Relaxed structures: MgZn2O3

The Mg and Zn atoms of MgZn2O3 were arranged in different patterns on the sites that they share. All patterns used one cell of 12 atoms with 6 of these sites, and the atoms and the lattice relaxed.

MgZn2O3 (P3m1), P3m1 order with 33% unlike pairs, relaxed in PBEsol (GPAW):
{"group": "P3m1", "cell": {"a": 3.255, "c": 15.484}, "sites": [["Mg", "1a", 0, 0, 0.1644], ["Mg", "1a", 0, 0, 0.8315], ["O", "1a", 0, 0, 0.2929], ["O", "1a", 0, 0, 0.628], ["O", "1a", 0, 0, 0.9601], ["O", "1c", "2/3", "1/3", 0.1277], ["O", "1c", "2/3", "1/3", 0.461], ["O", "1c", "2/3", "1/3", 0.7948], ["Zn", "1a", 0, 0, 0.4998], ["Zn", "1c", "2/3", "1/3", 0.0002], ["Zn", "1c", "2/3", "1/3", 0.333], ["Zn", "1c", "2/3", "1/3", 0.6672]]}

MgZn2O3 (P3m1), P3m1 order with 33% unlike pairs, relaxed in PBE+D3 (VASP):
{"group": "P3m1", "cell": {"a": 3.279, "c": 15.646}, "sites": [["Mg", "1a", 0, 0, 0.164], ["Mg", "1a", 0, 0, 0.8323], ["O", "1a", 0, 0, 0.2912], ["O", "1a", 0, 0, 0.6283], ["O", "1a", 0, 0, 0.9594], ["O", "1c", "2/3", "1/3", 0.1281], ["O", "1c", "2/3", "1/3", 0.4602], ["O", "1c", "2/3", "1/3", 0.7963], ["Zn", "1a", 0, 0, 0.4999], ["Zn", "1c", "2/3", "1/3", 0.0005], ["Zn", "1c", "2/3", "1/3", 0.3319], ["Zn", "1c", "2/3", "1/3", 0.6685]]}

MgZn2O3 (P63mc), relaxed in PBEsol (GPAW):
{"group": "P6_3mc", "cell": {"a": 3.255, "c": 15.491}, "sites": [["Mg", "2b", "1/3", "2/3", 0.663], ["O", "2b", "1/3", "2/3", 0.1262], ["O", "2b", "1/3", "2/3", 0.4595], ["O", "2b", "1/3", "2/3", 0.7915], ["Zn", "2b", "1/3", "2/3", 0.3316], ["Zn", "2b", "1/3", "2/3", 0.9987]]}

MgZn2O3 (P63mc), relaxed in PBE+D3 (VASP):
{"group": "P6_3mc", "cell": {"a": 3.279, "c": 15.65}, "sites": [["Mg", "2b", "1/3", "2/3", 0.6632], ["O", "2b", "1/3", "2/3", 0.1272], ["O", "2b", "1/3", "2/3", 0.4593], ["O", "2b", "1/3", "2/3", 0.7903], ["Zn", "2b", "1/3", "2/3", 0.3311], ["Zn", "2b", "1/3", "2/3", 0.9994]]}

MgZn2O3 (P63mc), relaxed in PBE+D3(BJ) (CP2K):
{"group": "P6_3mc", "cell": {"a": 3.285, "c": 15.623}, "sites": [["Mg", "2b", "1/3", "2/3", 0.663], ["O", "2b", "1/3", "2/3", 0.1265], ["O", "2b", "1/3", "2/3", 0.4597], ["O", "2b", "1/3", "2/3", 0.7914], ["Zn", "2b", "1/3", "2/3", 0.3314], ["Zn", "2b", "1/3", "2/3", 0.9986]]}

MgZn2O3 (P3m1), P3m1 order with 17% unlike pairs, relaxed in PBEsol (GPAW):
{"group": "P3m1", "cell": {"a": 3.253, "c": 15.51}, "sites": [["Mg", "1a", 0, 0, 0.1632], ["Mg", "1c", "2/3", "1/3", 0.9963], ["O", "1a", 0, 0, 0.2914], ["O", "1a", 0, 0, 0.6263], ["O", "1a", 0, 0, 0.9598], ["O", "1c", "2/3", "1/3", 0.1242], ["O", "1c", "2/3", "1/3", 0.4593], ["O", "1c", "2/3", "1/3", 0.7932], ["Zn", "1a", 0, 0, 0.4983], ["Zn", "1a", 0, 0, 0.8324], ["Zn", "1c", "2/3", "1/3", 0.3315], ["Zn", "1c", "2/3", "1/3", 0.6652]]}

MgZn2O3 (P3m1), P3m1 order with 17% unlike pairs, relaxed in PBE+D3 (VASP):
{"group": "P3m1", "cell": {"a": 3.278, "c": 15.661}, "sites": [["Mg", "1a", 0, 0, 0.1621], ["Mg", "1c", "2/3", "1/3", 0.9976], ["O", "1a", 0, 0, 0.2892], ["O", "1a", 0, 0, 0.6261], ["O", "1a", 0, 0, 0.962], ["O", "1c", "2/3", "1/3", 0.1242], ["O", "1c", "2/3", "1/3", 0.458], ["O", "1c", "2/3", "1/3", 0.7942], ["Zn", "1a", 0, 0, 0.4977], ["Zn", "1a", 0, 0, 0.8343], ["Zn", "1c", "2/3", "1/3", 0.3298], ["Zn", "1c", "2/3", "1/3", 0.6658]]}
